Relaxed structures from a DFT study of interstitial Pt in Y2O3 (Ia-3)

They can include metastable forms and reference structures, such as a clean host or a free molecule. Learned potentials proposed many of the starting structures, and made any amorphous part.

A periodic cell (O48PtY32, charge +2), relaxed in DD-RSH-CAM:
81
Lattice="0 0 -10.6087 0 10.6087 0 10.6087 0 0" pbc="T T T"
Y 7.957 2.308 -10.593
Y 2.63 2.976 -10.59
Y 0.019 5.277 -10.574
Y 2.647 8.312 -10.594
Y 5.229 5.243 -10.536
Y 7.891 7.549 -10.425
O 3.851 1.345 -9.597
O 1.474 6.691 -9.564
O 9.096 9.214 -9.564
O 6.765 3.888 -9.531
O 6.692 1.02 -9.159
O 9.567 1.489 -9.24
O 1.007 3.861 -9.232
O 6.294 6.741 -9.155
O 4.29 9.119 -9.246
O 3.867 4.179 -9.058
O 9.221 6.332 -9.126
O 1.389 9.563 -9.139
Y 5.311 2.628 -8.296
Y 0.017 7.963 -8.325
Y 8.326 0.038 -7.987
Y 3.013 10.604 -7.976
Y 2.29 5.31 -7.939
Y 7.586 5.267 -7.928
Y 10.6 2.677 -7.619
Y 5.286 7.951 -7.59
O 1.436 1.126 -6.857
O 9.22 4.285 -6.756
O 3.914 6.351 -6.777
O 9.617 9.173 -6.76
O 6.691 9.582 -6.789
O 4.296 1.444 -6.684
O 6.345 3.817 -6.675
O 1.013 6.795 -6.67
O 9.146 1.418 -6.384
O 6.816 6.7 -6.351
O 3.829 9.223 -6.351
O 1.452 3.96 -6.319
Y 8.021 8.365 -5.491
Y 0.074 0.063 -5.379
Y 5.285 0.028 -5.341
Y 2.674 2.329 -5.326
Y 7.955 2.998 -5.323
Y 0.014 5.28 -5.299
Y 5.309 5.306 -5.296
Y 2.656 7.602 -5.321
O 6.776 1.37 -4.293
O 3.819 3.926 -4.255
O 1.558 9.264 -4.273
O 8.963 6.854 -4.059
O 9.35 9.758 -3.96
O 1.102 1.533 -3.941
O 9.53 3.851 -3.903
O 4.23 6.782 -3.911
O 3.947 1.04 -3.837
O 6.663 4.214 -3.82
O 1.346 6.378 -3.817
O 6.606 8.955 -3.833
Y 0.133 8.088 -3.054
Y 5.276 2.647 -2.993
Y 2.342 0.041 -2.659
Y 7.716 0.154 -2.728
Pt 7.956 7.957 -2.654
Y 8.196 5.152 -2.579
Y 2.961 5.264 -2.648
Y 0.027 2.659 -2.314
Y 5.17 7.826 -2.253
O 9.249 1.092 -1.486
O 1.356 4.265 -1.469
O 9.306 6.959 -1.474
O 3.957 9.536 -1.489
O 6.382 1.454 -1.403
O 4.201 3.772 -1.365
O 1.073 9.132 -1.395
O 6.562 6.156 -1.346
O 6.949 9.06 -1.248
O 1.484 1.379 -1.052
O 9.136 3.935 -1.013
O 3.745 6.65 -1.033
Y 5.289 0.026 -0.008
Y 10.603 10.608 -0.01

A periodic cell (O48PtY32, charge +1, atomic moments summing to 1 μB), relaxed in r2SCAN:
81
Lattice="0 0 -10.6087 0 10.6087 0 10.6087 0 0" pbc="T T T"
Y 2.642 2.984 -10.585
Y 2.656 8.265 -10.601
O 3.863 1.379 -9.61
O 6.776 3.917 -9.578
O 1.466 6.67 -9.569
O 9.078 9.203 -9.575
O 9.483 1.546 -9.276
O 1.02 3.851 -9.247
O 6.316 6.77 -9.22
O 4.294 9.079 -9.249
O 6.659 1.029 -9.128
O 3.905 4.254 -9.104
O 9.189 6.291 -9.126
O 1.407 9.546 -9.077
Y 5.308 2.661 -8.315
Y 10.57 7.832 -8.336
Y 7.568 5.289 -7.953
Y 3.189 10.597 -7.99
Y 8.231 10.594 -7.989
Y 2.297 5.3 -7.937
Y 10.544 2.755 -7.689
Y 5.294 7.92 -7.591
O 1.636 1.386 -7.263
Pt 0.391 10.418 -7.287
O 9.181 4.277 -6.775
O 3.884 6.357 -6.78
O 6.681 9.536 -6.787
O 4.345 1.471 -6.673
O 6.323 3.81 -6.681
O 1 6.775 -6.683
O 9.533 9.067 -6.665
O 9.167 1.344 -6.292
O 1.463 3.943 -6.331
O 6.766 6.662 -6.331
O 3.828 9.22 -6.323
Y 2.677 2.317 -5.352
Y 7.922 3.005 -5.29
Y 5.257 5.302 -5.303
Y 10.59 5.286 -5.284
Y 2.579 7.659 -5.313
Y 7.914 8.239 -5.276
Y 5.312 10.581 -5.281
Y 10.372 0.076 -4.77
O 6.819 1.348 -4.252
O 3.79 3.9 -4.282
O 9.093 6.642 -4.237
O 1.398 9.265 -4.151
O 1.082 1.554 -3.913
O 9.538 3.777 -3.915
O 4.204 6.795 -3.936
O 6.318 9.074 -3.918
O 3.922 1.03 -3.815
O 6.65 4.245 -3.821
O 1.358 6.341 -3.804
O 9.112 9.408 -3.639
Y 5.279 2.643 -2.997
Y 10.599 7.876 -2.914
Y 2.977 5.283 -2.664
Y 2.338 0.01 -2.596
Y 8.257 5.278 -2.648
Y 7.529 10.57 -2.596
Y 10.605 2.687 -2.277
Y 5.269 7.914 -2.316
O 9.23 1.014 -1.554
O 1.368 4.263 -1.484
O 6.643 6.319 -1.497
O 3.912 9.536 -1.491
O 6.316 1.473 -1.386
O 4.238 3.794 -1.382
O 9.521 6.758 -1.354
O 1.03 9.104 -1.314
O 1.465 1.371 -1.014
O 9.102 3.91 -1.048
O 3.773 6.662 -1.044
O 6.752 9.191 -1.029
Y 10.559 0.004 0.001
Y 7.914 2.32 -0.029
Y 5.273 5.288 -0.003
Y 10.588 5.288 -0.013
Y 7.91 7.579 0.001
Y 5.3 10.591 -0.018

A periodic cell (O48PtY32, charge -1, atomic moments summing to 0.8 μB), relaxed in r2SCAN:
81
Lattice="0 0 -10.6087 0 10.6087 0 10.6087 0 0" pbc="T T T"
Y 2.673 2.964 -10.569
Y 5.285 5.301 -10.59
Y 7.995 7.619 -10.556
Y 2.695 8.249 -10.582
Y 8.085 2.427 -10.468
Y 10.468 5.171 -10.436
O 3.928 1.351 -9.593
O 6.588 3.864 -9.649
O 1.5 6.693 -9.491
O 9.177 9.234 -9.541
O 9.617 1.337 -9.208
O 1.205 3.824 -9.2
O 9.119 3.927 -9.183
O 6.391 6.736 -9.212
O 4.406 9.016 -9.25
O 3.93 4.269 -9.084
O 1.514 9.576 -9.084
O 6.732 1.021 -9.046
O 9.241 6.544 -9.01
Y 5.322 2.665 -8.305
Y 0.038 7.963 -8.205
Y 7.714 5.181 -8.057
Y 3.373 10.502 -7.979
Y 2.34 5.293 -7.928
Y 8.353 10.576 -7.909
Y 10.37 2.95 -7.77
Pt 0.857 0.384 -7.615
Y 5.408 7.854 -7.559
O 3.96 6.314 -6.755
O 6.714 9.531 -6.751
O 6.37 3.763 -6.674
O 4.264 1.46 -6.645
O 9.171 4.415 -6.551
O 1.095 6.781 -6.613
O 9.521 9.044 -6.558
O 9.154 1.405 -6.301
O 1.462 3.861 -6.344
O 6.818 6.633 -6.284
O 3.946 9.158 -6.285
Y 2.683 2.312 -5.291
Y 5.334 5.264 -5.297
Y 2.688 7.613 -5.264
Y 7.986 3.015 -5.247
Y 0.043 5.293 -5.223
Y 7.955 8.215 -5.239
Y 5.372 10.585 -5.241
Y 10.523 10.529 -5.105
O 3.796 3.882 -4.254
O 6.841 1.359 -4.215
O 9.168 6.668 -4.178
O 1.499 9.201 -4.183
O 1.088 1.462 -3.96
O 9.615 3.786 -3.901
O 4.295 6.758 -3.897
O 6.369 9.106 -3.876
O 3.962 1.03 -3.784
O 6.681 4.241 -3.779
O 1.425 6.346 -3.748
O 9.231 9.49 -3.684
Y 5.335 2.633 -2.944
Y 0.035 7.884 -2.888
Y 7.642 0.013 -2.58
Y 2.997 5.272 -2.609
Y 8.302 5.293 -2.624
Y 2.365 10.582 -2.617
Y 0.037 2.657 -2.301
Y 5.33 7.934 -2.286
O 9.291 1.028 -1.478
O 6.687 6.348 -1.469
O 3.976 9.553 -1.466
O 6.391 1.492 -1.354
O 4.257 3.798 -1.371
O 1.384 4.233 -1.439
O 9.563 6.749 -1.298
O 1.102 9.075 -1.323
O 9.119 3.881 -1.205
O 1.542 1.347 -1.051
O 3.798 6.678 -1.045
O 6.849 9.219 -1.024
Y 5.415 0.011 -0.009
Y 0.017 10.599 -0.014
